Relaxed structures: TlSe

In TlSe, a fraction x of the Se atoms was replaced by S. Every composition used one cell of 8 atoms with 4 of these sites, and the atoms and the lattice relaxed.

TlSe (I4/mcm), relaxed in rev-vdW-DF2 (CP2K):
{"group": "I4/mcm", "cell": {"a": 8.113, "c": 7.141}, "sites": [["Se", "8h", 0.1828, 0.3172, 0], ["Tl", "4a", 0, 0, 0.25], ["Tl", "4b", 0, 0.5, 0.25]]}

Tl4Se3S (Fmm2), relaxed in PBEsol (our DFT code):
{"group": "Fmm2", "cell": {"a": 6.93, "b": 11.138, "c": 11.218}, "sites": [["S", "4a", 0, 0, 0.8261], ["Se", "4a", 0, 0, 0.1826], ["Se", "8c", 0, 0.1835, 0.499], ["Tl", "8b", 0.25, 0.25, 0.2492], ["Tl", "8d", 0.2476, 0, 0.9974]]}

Tl4Se3S (Fmm2), relaxed in rev-vdW-DF2 (CP2K):
{"group": "Fmm2", "cell": {"a": 7.096, "b": 11.351, "c": 11.419}, "sites": [["S", "4a", 0, 0, 0.8259], ["Se", "4a", 0, 0, 0.1829], ["Se", "8c", 0, 0.1835, 0.4991], ["Tl", "8b", 0.25, 0.25, 0.2493], ["Tl", "8d", 0.2474, 0, 0.9972]]}

Tl2SeS (Ima2), relaxed in PBEsol (our DFT code):
{"group": "Ima2", "cell": {"a": 6.887, "b": 7.847, "c": 7.842}, "sites": [["S", "4b", 0.25, 0.1737, 0.9262], ["Se", "4b", 0.25, 0.6841, 0.0674], ["Tl", "4a", 0, 0, 0.2511], ["Tl", "4a", 0, 0, 0.7553]]}

Tl2SeS (Ima2), relaxed in rev-vdW-DF2 (CP2K):
{"group": "Ima2", "cell": {"a": 7.046, "b": 7.983, "c": 7.987}, "sites": [["S", "4b", 0.25, 0.1741, 0.9262], ["Se", "4b", 0.25, 0.6843, 0.0672], ["Tl", "4a", 0, 0, 0.2509], ["Tl", "4a", 0, 0, 0.7557]]}

Tl4SeS3 (Fmm2), relaxed in PBEsol (our DFT code):
{"group": "Fmm2", "cell": {"a": 6.852, "b": 11.055, "c": 10.954}, "sites": [["S", "4a", 0, 0, 0.8239], ["S", "8c", 0, 0.1747, 0.499], ["Se", "4a", 0, 0, 0.1843], ["Tl", "8b", 0.25, 0.25, 0.2496], ["Tl", "8d", 0.2478, 0, 0.4973]]}

Tl4SeS3 (Fmm2), relaxed in rev-vdW-DF2 (CP2K):
{"group": "Fmm2", "cell": {"a": 7.003, "b": 11.231, "c": 11.148}, "sites": [["S", "4a", 0, 0, 0.8237], ["S", "8c", 0, 0.1752, 0.4991], ["Se", "4a", 0, 0, 0.1845], ["Tl", "8b", 0.25, 0.25, 0.2497], ["Tl", "8d", 0.2476, 0, 0.4971]]}

TlS (I4/mcm), relaxed in rev-vdW-DF2 (CP2K):
{"group": "I4/mcm", "cell": {"a": 7.833, "c": 6.955}, "sites": [["S", "8h", 0.1765, 0.3235, 0], ["Tl", "4a", 0, 0, 0.25], ["Tl", "4b", 0, 0.5, 0.25]]}
